Relaxed structures: PbCdSn2S4

In PbCdSn2S4, every S atom was replaced by Se or Te. Each began in the structure of PbCdSn2S4, and the atoms and the lattice relaxed within its symmetry.

PbCdSn2S4 (I4/mmm), unstable to distortion according to a learned potential, relaxed in PBEsol (VASP):
{"group": "I4/mmm", "cell": {"a": 5.739, "c": 11.275}, "sites": [["Cd", "2a", 0, 0, 0], ["Pb", "2b", 0, 0, 0.5], ["S", "4c", 0, 0.5, 0], ["S", "4e", 0, 0, 0.235], ["Sn", "4d", 0, 0.5, 0.25]]}

PbCdSn2S4 (I4/mmm), unstable to distortion according to a learned potential, relaxed in r2SCANh (VASP):
{"group": "I4/mmm", "cell": {"a": 5.796, "c": 11.387}, "sites": [["Cd", "2a", 0, 0, 0], ["Pb", "2b", 0, 0, 0.5], ["S", "4c", 0, 0.5, 0], ["S", "4e", 0, 0, 0.2342], ["Sn", "4d", 0, 0.5, 0.25]]}

PbCdSn2S4 (I4/mmm), unstable to distortion according to a learned potential, relaxed in AM05 (SIESTA):
{"group": "I4/mmm", "cell": {"a": 5.779, "c": 11.367}, "sites": [["Cd", "2a", 0, 0, 0], ["Pb", "2b", 0, 0, 0.5], ["S", "4c", 0, 0.5, 0], ["S", "4e", 0, 0, 0.234], ["Sn", "4d", 0, 0.5, 0.25]]}

PbCdSn2Se4 (I4/mmm), relaxed in PBEsol (VASP):
{"group": "I4/mmm", "cell": {"a": 5.945, "c": 11.712}, "sites": [["Cd", "2a", 0, 0, 0], ["Pb", "2b", 0, 0, 0.5], ["Se", "4c", 0, 0.5, 0], ["Se", "4e", 0, 0, 0.2366], ["Sn", "4d", 0, 0.5, 0.25]]}

PbCdSn2Se4 (I4/mmm), relaxed in AM05 (SIESTA):
{"group": "I4/mmm", "cell": {"a": 5.995, "c": 11.832}, "sites": [["Cd", "2a", 0, 0, 0], ["Pb", "2b", 0, 0, 0.5], ["Se", "4c", 0, 0.5, 0], ["Se", "4e", 0, 0, 0.2354], ["Sn", "4d", 0, 0.5, 0.25]]}

PbCdSn2Te4 (I4/mmm), relaxed in PBEsol (VASP):
{"group": "I4/mmm", "cell": {"a": 6.278, "c": 12.42}, "sites": [["Cd", "2a", 0, 0, 0], ["Pb", "2b", 0, 0, 0.5], ["Sn", "4d", 0, 0.5, 0.25], ["Te", "4c", 0, 0.5, 0], ["Te", "4e", 0, 0, 0.2385]]}

PbCdSn2Te4 (I4/mmm), relaxed in r2SCANh (VASP):
{"group": "I4/mmm", "cell": {"a": 6.345, "c": 12.544}, "sites": [["Cd", "2a", 0, 0, 0], ["Pb", "2b", 0, 0, 0.5], ["Sn", "4d", 0, 0.5, 0.25], ["Te", "4c", 0, 0.5, 0], ["Te", "4e", 0, 0, 0.2387]]}

PbCdSn2Te4 (I4/mmm), relaxed in AM05 (SIESTA):
{"group": "I4/mmm", "cell": {"a": 6.314, "c": 12.511}, "sites": [["Cd", "2a", 0, 0, 0], ["Pb", "2b", 0, 0, 0.5], ["Sn", "4d", 0, 0.5, 0.25], ["Te", "4c", 0, 0.5, 0], ["Te", "4e", 0, 0, 0.2381]]}

PbCdSn2Se4 (I4/mmm), held on the lattice of PbCdSn2S4, relaxed in r2SCAN (VASP):
{"group": "I4/mmm", "cell": {"a": 5.807, "c": 11.401}, "sites": [["Cd", "2a", 0, 0, 0], ["Pb", "2b", 0, 0, 0.5], ["Se", "4c", 0, 0.5, 0], ["Se", "4e", 0, 0, 0.2373], ["Sn", "4d", 0, 0.5, 0.25]]}

PbCdSn2Se4 (I4/mmm), held on the lattice of PbCdSn2S4, relaxed in PBEsol (VASP):
{"group": "I4/mmm", "cell": {"a": 5.739, "c": 11.277}, "sites": [["Cd", "2a", 0, 0, 0], ["Pb", "2b", 0, 0, 0.5], ["Se", "4c", 0, 0.5, 0], ["Se", "4e", 0, 0, 0.2377], ["Sn", "4d", 0, 0.5, 0.25]]}

PbCdSn2Se4 (I4/mmm), held on the lattice of PbCdSn2S4, relaxed in AM05 (SIESTA):
{"group": "I4/mmm", "cell": {"a": 5.78, "c": 11.364}, "sites": [["Cd", "2a", 0, 0, 0], ["Pb", "2b", 0, 0, 0.5], ["Se", "4c", 0, 0.5, 0], ["Se", "4e", 0, 0, 0.237], ["Sn", "4d", 0, 0.5, 0.25]]}
